Computed properties of Al6N5P (P-6m2)

Al6N5P was modelled from B6N5P (P-6m2; itself made from BN by substitution) by replacing B by Al.

Method
Quantum ESPRESSO relaxed the cell in PBE+D3(BJ), with GBRV 1.5 ultrasoft PBE pseudopotentials, cutoffs of 50 Ry for the orbitals and 400 Ry for the density, and Gaussian smearing of 0.02 eV. That geometry also served for the hybrid HSE06@PBE (GPAW). A copy was also relaxed with the machine-learned potential PET-OMat-S+D3(BJ).

Computing times, on virtual CPUs of a shared server
Method | k-points | One run
PBE+D3(BJ) (Quantum ESPRESSO) | 9×9×1 | 1.9 min on 2 CPUs
r2SCAN+D3(BJ) (VASP) | 9×9×1 | not given
HSE06@PBE (GPAW) | 5×5×1 | not given
PET-OMat-S+D3(BJ) | n/a | under 1 s on 1 CPU
One run is the wall time to compute the 12-atom cell from scratch, at fixed geometry with those k-points, plus any analysis of its bands, orbitals and charges, which differs between methods.

A machine-learned potential finds that this structure, once disturbed, distorts and gains at least 888 meV per atom. The formation energy's elemental references include orthorhombic P.

Structure
The crystal is hexagonal (P-6m2). Its primitive cell in fractional coordinates:
a, b, c = 3.298, 3.298, 20.97 Å; α, β, γ = 90°, 90°, 120°
Al 0.6667 0.3333 0.8324
Al 0.6667 0.3333 0.6653
Al 0.6667 0.3333 0.1676
Al 0.6667 0.3333 0
Al 0.6667 0.3333 0.5
Al 0.6667 0.3333 0.3347
N 0.3333 0.6667 0.6655
N 0 0 0.8324
N 0.3333 0.6667 0
N 0 0 0.1676
N 0.3333 0.6667 0.3345
P 0 0 0.5

Properties
Property | Method and value
Band gap (eV) | PBE+D3(BJ) gives 1.26, HSE06@PBE gives 2.24
Formation energy (eV/atom) | PBE+D3(BJ) gives −0.279, PET-OMat-S+D3(BJ) gives −0.325
Volume per atom (Å³) | PBE+D3(BJ) gives 16.46, PET-OMat-S+D3(BJ) gives 16.62
Harmonic-mean electron mass (m_e) | PBE+D3(BJ) gives 0.234

In PBE+D3(BJ) the gap is indirect; the valence edge is mainly N p; the conduction edge is mainly Al s and N s.

Stability
At 0 K, PET-OMat-S+D3(BJ) finds it unstable, with imaginary vibration at the zone centre (down to 473i cm⁻¹).